Sr2Ru2As2N (C2/m)

The starting structure is a calculated one from the Alexandria database (agm004544937).

Method
Our DFT code relaxed the cell in r2SCAN, with our DFT code's soft PAW datasets, plane waves to 500 eV, Gaussian smearing of 0.1 eV. That geometry also served for M11-L (VASP). A copy was also relaxed with PBEsol (our DFT code) and the machine-learned potential PET-MAD-S 1.6.

Computing times, on virtual CPUs of a shared AMD EPYC server
Method | k-points | One run
r2SCAN (our DFT code) | 11×11×7 | 2.7 min on 1 CPU
r2SCAN (VASP) | 11×11×7 | not given
PBEsol (our DFT code) | 11×11×7 | 1.7 min on 1 CPU
M11-L (VASP) | 11×11×7 | not given
r2SCAN+SOC (our DFT code) | 11×11×7 | 1.8 min on 4 CPUs
HSE06 (our DFT code) | 10×10×7 | 73 s on 12 CPUs
HISS (our DFT code) | 10×10×7 | 64 s on 12 CPUs
PET-MAD-S 1.6 | n/a | under 1 s on 1 CPU
One run is the wall time to compute the 7-atom cell from scratch, at fixed geometry with those k-points, plus any analysis of its bands, orbitals and charges, which differs between methods.

M11-L is a meta-GGA of the Minnesota family, with one local exchange at short range and another at long range. The density of states is a broadened average over interpolated bands, and can be 20% or more from the value at the Fermi level itself. The k-mesh alone can make changes of about 3% in the density of states, so its trend here is hardly resolved.

Structure
The crystal is monoclinic, C2/m (No. 12), with a = 11.502 Å, b = 4.016 Å, c = 7.214 Å, β = 123.7°. Its sites are N 2a (0, 0, 0); As 4i (0.1850, 0, 0.728); Sr 4i (0.5589, 0, 0.303); Ru 4i (0.1824, 0, 0.064).

Properties
Property | r2SCAN | PBEsol | PET-MAD-S 1.6 | M11-L
Formation energy (eV/atom) | −0.811 | −0.727 | −0.844 | n/a
Bulk modulus (GPa) | n/a | 84 | 83 | n/a
Density of states within 0.4 eV of E_F (states/eV per atom) | 0.48 | 0.49 | n/a | 0.54
Shear modulus (GPa) | n/a | 44 | 45 | n/a

The hybrid HISS in our DFT code disagrees on the density of states within 0.4 eV of E_F, giving 0.31 states/eV per atom.

Stability
At 0 K, PBEsol finds no imaginary vibration at the zone centre.